Relaxed structures: Rb2GeClBr3

In Rb2GeClBr3, every Rb atom was replaced by Na, K or Tl. Each began in the structure of Rb2GeClBr3, and the atoms and the lattice relaxed within its symmetry.

Rb2GeClBr3 (Immm), relaxed in AM05 (VASP):
{"group": "Immm", "cell": {"a": 5.23, "b": 5.448, "c": 17.379}, "sites": [["Br", "2d", 0, 0.5, 0], ["Br", "4i", 0, 0, 0.1609], ["Cl", "2b", 0, 0.5, 0.5], ["Ge", "2a", 0, 0, 0], ["Rb", "4i", 0, 0, 0.3602]]}

Rb2GeClBr3 (Immm), relaxed in BEEF-vdW (VASP):
{"group": "Immm", "cell": {"a": 5.329, "b": 5.559, "c": 17.727}, "sites": [["Br", "2d", 0, 0.5, 0], ["Br", "4i", 0, 0, 0.1625], ["Cl", "2b", 0, 0.5, 0.5], ["Ge", "2a", 0, 0, 0], ["Rb", "4i", 0, 0, 0.3598]]}

Rb2GeClBr3 (Immm), relaxed in rev-vdW-DF2 (CP2K):
{"group": "Immm", "cell": {"a": 5.237, "b": 5.454, "c": 17.33}, "sites": [["Br", "2d", 0, 0.5, 0], ["Br", "4i", 0, 0, 0.1636], ["Cl", "2b", 0, 0.5, 0.5], ["Ge", "2a", 0, 0, 0], ["Rb", "4i", 0, 0, 0.361]]}

Na2GeClBr3 (Immm), unstable to distortion according to a learned potential, relaxed in PBEsol (our DFT code):
{"group": "Immm", "cell": {"a": 5.085, "b": 5.36, "c": 15.245}, "sites": [["Br", "2d", 0, 0.5, 0], ["Br", "4i", 0, 0, 0.1786], ["Cl", "2b", 0, 0.5, 0.5], ["Ge", "2a", 0, 0, 0], ["Na", "4i", 0, 0, 0.3631]]}

Na2GeClBr3 (Immm), unstable to distortion according to a learned potential, relaxed in r2SCAN (our DFT code):
{"group": "Immm", "cell": {"a": 5.128, "b": 5.416, "c": 15.33}, "sites": [["Br", "2d", 0, 0.5, 0], ["Br", "4i", 0, 0, 0.1793], ["Cl", "2b", 0, 0.5, 0.5], ["Ge", "2a", 0, 0, 0], ["Na", "4i", 0, 0, 0.3631]]}

Na2GeClBr3 (Immm), unstable to distortion according to a learned potential, relaxed in AM05 (VASP):
{"group": "Immm", "cell": {"a": 5.133, "b": 5.412, "c": 15.441}, "sites": [["Br", "2d", 0, 0.5, 0], ["Br", "4i", 0, 0, 0.1774], ["Cl", "2b", 0, 0.5, 0.5], ["Ge", "2a", 0, 0, 0], ["Na", "4i", 0, 0, 0.3614]]}

Na2GeClBr3 (Immm), unstable to distortion according to a learned potential, relaxed in BEEF-vdW (VASP):
{"group": "Immm", "cell": {"a": 5.24, "b": 5.572, "c": 15.305}, "sites": [["Br", "2d", 0, 0.5, 0], ["Br", "4i", 0, 0, 0.1819], ["Cl", "2b", 0, 0.5, 0.5], ["Ge", "2a", 0, 0, 0], ["Na", "4i", 0, 0, 0.3661]]}

Na2GeClBr3 (Immm), unstable to distortion according to a learned potential, relaxed in rev-vdW-DF2 (CP2K):
{"group": "Immm", "cell": {"a": 5.163, "b": 5.451, "c": 15.405}, "sites": [["Br", "2d", 0, 0.5, 0], ["Br", "4i", 0, 0, 0.1797], ["Cl", "2b", 0, 0.5, 0.5], ["Ge", "2a", 0, 0, 0], ["Na", "4i", 0, 0, 0.3656]]}

K2GeClBr3 (Immm), unstable to distortion according to a learned potential, relaxed in PBEsol (our DFT code):
{"group": "Immm", "cell": {"a": 5.133, "b": 5.361, "c": 16.538}, "sites": [["Br", "2d", 0, 0.5, 0], ["Br", "4i", 0, 0, 0.1672], ["Cl", "2b", 0, 0.5, 0.5], ["Ge", "2a", 0, 0, 0], ["K", "4i", 0, 0, 0.3616]]}

K2GeClBr3 (Immm), unstable to distortion according to a learned potential, relaxed in r2SCAN (our DFT code):
{"group": "Immm", "cell": {"a": 5.175, "b": 5.404, "c": 16.715}, "sites": [["Br", "2d", 0, 0.5, 0], ["Br", "4i", 0, 0, 0.1673], ["Cl", "2b", 0, 0.5, 0.5], ["Ge", "2a", 0, 0, 0], ["K", "4i", 0, 0, 0.3617]]}

K2GeClBr3 (Immm), unstable to distortion according to a learned potential, relaxed in AM05 (VASP):
{"group": "Immm", "cell": {"a": 5.189, "b": 5.421, "c": 16.803}, "sites": [["Br", "2d", 0, 0.5, 0], ["Br", "4i", 0, 0, 0.1656], ["Cl", "2b", 0, 0.5, 0.5], ["Ge", "2a", 0, 0, 0], ["K", "4i", 0, 0, 0.3608]]}

K2GeClBr3 (Immm), unstable to distortion according to a learned potential, relaxed in BEEF-vdW (VASP):
{"group": "Immm", "cell": {"a": 5.271, "b": 5.518, "c": 17.075}, "sites": [["Br", "2d", 0, 0.5, 0], ["Br", "4i", 0, 0, 0.1674], ["Cl", "2b", 0, 0.5, 0.5], ["Ge", "2a", 0, 0, 0], ["K", "4i", 0, 0, 0.3611]]}

K2GeClBr3 (Immm), unstable to distortion according to a learned potential, relaxed in rev-vdW-DF2 (CP2K):
{"group": "Immm", "cell": {"a": 5.195, "b": 5.431, "c": 16.734}, "sites": [["Br", "2d", 0, 0.5, 0], ["Br", "4i", 0, 0, 0.1684], ["Cl", "2b", 0, 0.5, 0.5], ["Ge", "2a", 0, 0, 0], ["K", "4i", 0, 0, 0.3621]]}

Tl2GeClBr3 (Immm), unstable to distortion according to a learned potential, relaxed in AM05 (VASP):
{"group": "Immm", "cell": {"a": 5.155, "b": 5.404, "c": 16.566}, "sites": [["Br", "2d", 0, 0.5, 0], ["Br", "4i", 0, 0, 0.1676], ["Cl", "2b", 0, 0.5, 0.5], ["Ge", "2a", 0, 0, 0], ["Tl", "4i", 0, 0, 0.3587]]}

Tl2GeClBr3 (Immm), unstable to distortion according to a learned potential, relaxed in BEEF-vdW (VASP):
{"group": "Immm", "cell": {"a": 5.284, "b": 5.566, "c": 17.268}, "sites": [["Br", "2d", 0, 0.5, 0], ["Br", "4i", 0, 0, 0.1661], ["Cl", "2b", 0, 0.5, 0.5], ["Ge", "2a", 0, 0, 0], ["Tl", "4i", 0, 0, 0.3571]]}

Tl2GeClBr3 (Immm), unstable to distortion according to a learned potential, relaxed in rev-vdW-DF2 (CP2K):
{"group": "Immm", "cell": {"a": 5.175, "b": 5.424, "c": 16.75}, "sites": [["Br", "2d", 0, 0.5, 0], ["Br", "4i", 0, 0, 0.1686], ["Cl", "2b", 0, 0.5, 0.5], ["Ge", "2a", 0, 0, 0], ["Tl", "4i", 0, 0, 0.3595]]}

K2GeClBr3 (Immm), held on the lattice of Rb2GeClBr3, relaxed in HSE06 (our DFT code):
{"group": "Immm", "cell": {"a": 5.255, "b": 5.478, "c": 17.412}, "sites": [["Br", "2d", 0, 0.5, 0], ["Br", "4i", 0, 0, 0.1628], ["Cl", "2b", 0, 0.5, 0.5], ["Ge", "2a", 0, 0, 0], ["K", "4i", 0, 0, 0.3599]]}

K2GeClBr3 (Immm), held on the lattice of Rb2GeClBr3, relaxed in PBEsol (our DFT code):
{"group": "Immm", "cell": {"a": 5.171, "b": 5.384, "c": 17.087}, "sites": [["Br", "2d", 0, 0.5, 0], ["Br", "4i", 0, 0, 0.1638], ["Cl", "2b", 0, 0.5, 0.5], ["Ge", "2a", 0, 0, 0], ["K", "4i", 0, 0, 0.3605]]}

K2GeClBr3 (Immm), held on the lattice of Rb2GeClBr3, relaxed in r2SCAN (our DFT code):
{"group": "Immm", "cell": {"a": 5.222, "b": 5.433, "c": 17.304}, "sites": [["Br", "2d", 0, 0.5, 0], ["Br", "4i", 0, 0, 0.1639], ["Cl", "2b", 0, 0.5, 0.5], ["Ge", "2a", 0, 0, 0], ["K", "4i", 0, 0, 0.3606]]}

K2GeClBr3 (Immm), held on the lattice of Rb2GeClBr3, relaxed in AM05 (VASP):
{"group": "Immm", "cell": {"a": 5.23, "b": 5.448, "c": 17.381}, "sites": [["Br", "2d", 0, 0.5, 0], ["Br", "4i", 0, 0, 0.1619], ["Cl", "2b", 0, 0.5, 0.5], ["Ge", "2a", 0, 0, 0], ["K", "4i", 0, 0, 0.3605]]}

K2GeClBr3 (Immm), held on the lattice of Rb2GeClBr3, relaxed in BEEF-vdW (VASP):
{"group": "Immm", "cell": {"a": 5.329, "b": 5.559, "c": 17.728}, "sites": [["Br", "2d", 0, 0.5, 0], ["Br", "4i", 0, 0, 0.1642], ["Cl", "2b", 0, 0.5, 0.5], ["Ge", "2a", 0, 0, 0], ["K", "4i", 0, 0, 0.3598]]}

K2GeClBr3 (Immm), held on the lattice of Rb2GeClBr3, relaxed in rev-vdW-DF2 (CP2K):
{"group": "Immm", "cell": {"a": 5.237, "b": 5.454, "c": 17.331}, "sites": [["Br", "2d", 0, 0.5, 0], ["Br", "4i", 0, 0, 0.1651], ["Cl", "2b", 0, 0.5, 0.5], ["Ge", "2a", 0, 0, 0], ["K", "4i", 0, 0, 0.3607]]}
